Computed properties of Mo2IrZn (P4/mmm)

This crystal was modelled from Fe2IrZn (P4/mmm) by replacing Fe by Mo.

The geometry is from r2SCAN (our DFT code, 500 eV cutoff) under symmetry constraints. Values from the hybrid HSE06 (our DFT code), PBEsol (our DFT code) and the machine-learned potential SevenNet-0 follow a separate relaxation.

Computing times, on virtual CPUs of a shared Intel Xeon server
Method | k-points | One run
r2SCAN (our DFT code) | 11×11×10 | 1.9 min on 1 CPU
r2SCAN (GPAW) | 11×11×10 | not given
PBEsol (our DFT code) | 11×11×10 | 73 s on 1 CPU
r2SCAN (our DFT code, second run) | 11×11×10 | 3.1 min on 1 CPU
HSE06 (our DFT code) | 9×9×8 | 96 s on 4 CPUs
RPA@PBEsol (VASP) | n/a | not given
SevenNet-0 | n/a | under 1 s on 1 CPU
PBEsol+DMFT (w2dynamics) | 16×16×14 | not given
One run is the wall time to compute the 4-atom cell from scratch, at fixed geometry with those k-points, plus any analysis of its bands, orbitals and charges, which differs between methods. The RPA's time for a cell covers about twenty starts of its program, on the primitive cell and several k-meshes, which count as one run. DMFT's k-points and times are for primitive cells, which can have fewer atoms, and one run covers its bands and all the iterations of its loop.

A machine-learned potential finds that this structure, once disturbed, distorts and gains at least 14 meV per atom. The Fermi velocity is from interpolated bands, which at times puts it 10 to 20% too low. HSE06 tends to make a metal's bands too wide and its moments too large, so a GGA is often nearer to measurement. The density of states is a broadened average over interpolated bands, and can be 20% or more from the value at the Fermi level itself.

The crystal is tetragonal (P4/mmm). Its primitive cell in extended XYZ format, in Å:
4
Lattice="3.766 0 0 0 3.766 0 0 0 4.1251" pbc="T T T"
Mo 0 1.883 2.063
Mo 1.883 0 2.063
Zn 1.883 1.883 0
Ir 0 0 0

At 0 K, r2SCAN finds no imaginary vibration at the zone centre. The RPA's numerical error is about 5 meV per atom in a crystal with a clear gap and 15 in one without (40 in a magnetic metal), or at times three times that, so it doesn't resolve smaller differences. In RPA@PBEsol (VASP), at the r2SCAN geometry and so with some strain energy, this crystal's formation energy from the elements is 0.031 eV/atom.

Property | r2SCAN | HSE06 | PBEsol | SevenNet-0
Formation energy (eV/atom) | 0.016 | 0.067 | 0.027 | −0.158
Volume per atom (Å³) | 14.63 | 14.51 | 14.39 | 14.87
Bulk modulus (GPa) | n/a | n/a | 259 | 253
Density of states at E_F (states/eV per atom) | 0.84 | 0.73 | 0.86 | n/a
Shear modulus (GPa) | n/a | n/a | 67 | 47
Highest phonon at Γ (cm⁻¹) | 241 | 248 | 241 | 184
Mean Fermi velocity (10⁵ m/s) | 4.0 | 4.5 | 3.8 | n/a

It has no band gap in r2SCAN, and the states at the Fermi level are mainly Mo d and Ir d. It has none in HSE06 either. Dynamical mean-field theory (PBEsol+DMFT in w2dynamics; U = 3.2 eV and J = 0.53 eV on Mo d) describes the paramagnet at 600 K. Such results depend on U and J. The paramagnet is a Fermi liquid. It has a mass enhancement of 1.1 and no large unscreened d moment.